Computed properties of Hf2Mo3Ge4 (P21/c)

The starting structure is a calculated one from the Alexandria database (agm005676556).

How was it computed?
r2SCAN: meta-GGA DFT (our DFT code), gave the structure
HSE06: hybrid DFT (our DFT code), at the r2SCAN geometry
PBEsol: plane-wave DFT (our DFT code), relaxed for itself
PET-OMAD-S: machine-learned potential, relaxed for itself

Computing times, on virtual CPUs of a shared AMD EPYC server
Method | k-points | One run
r2SCAN (our DFT code) | 5×5×5 | 95 s on 2 CPUs
r2SCAN (VASP) | 5×5×5 | not given
PBEsol (our DFT code) | 5×5×5 | 2.4 min on 1 CPU
r2SCAN+D3(BJ) (our DFT code) | 5×5×5 | 56 s on 2 CPUs
HSE06 (our DFT code) | 5×5×5 | 66 s on 12 CPUs
HISS (our DFT code) | 5×5×5 | 78 s on 12 CPUs
PET-OMAD-S | n/a | under 1 s on 1 CPU
One run is the wall time to compute the 18-atom cell from scratch, at fixed geometry with those k-points, plus any analysis of its bands, orbitals and charges, which differs between methods.

HSE06 tends to make a metal's bands too wide and its moments too large, so a GGA is often nearer to measurement. The density of states is a broadened average over interpolated bands, and can be 20% or more from the value at the Fermi level itself.

Where are the atoms?
Monoclinic, P21/c (No. 14), with a = 6.842 Å, b = 6.840 Å, c = 6.706 Å, β = 109.9°
Ge 4e (0.001, 0.862, 0.364), 4e (0.589, 0.457, 0.352)
Mo 2a (0, 0, 0), 4e (0.740, 0.156, 0.250)
Hf 4e (0.309, 0.169, 0.447)

What is known of its stability?
At 0 K, PBEsol finds no imaginary vibration at the zone centre.

What does the calculation predict?
Property | r2SCAN | HSE06 | PBEsol | PET-OMAD-S
Formation energy (eV/atom) | −0.408 | n/a | −0.461 | −0.480
Volume per atom (Å³) | 16.40 | n/a | 16.12 | 16.16
Bulk modulus (GPa) | n/a | n/a | 187 | 171
Density of states within 0.4 eV of E_F (states/eV per atom) | 0.59 | 0.49 | 0.62 | n/a
Shear modulus (GPa) | n/a | n/a | 82 | 73
Debye temperature from elasticity (K) | n/a | n/a | 365 | 345
Highest phonon at Γ (cm⁻¹) | n/a | n/a | 309 | 301

It has no band gap in r2SCAN, and the states at the Fermi level are mainly Mo d. It has none in HSE06 or HISS either.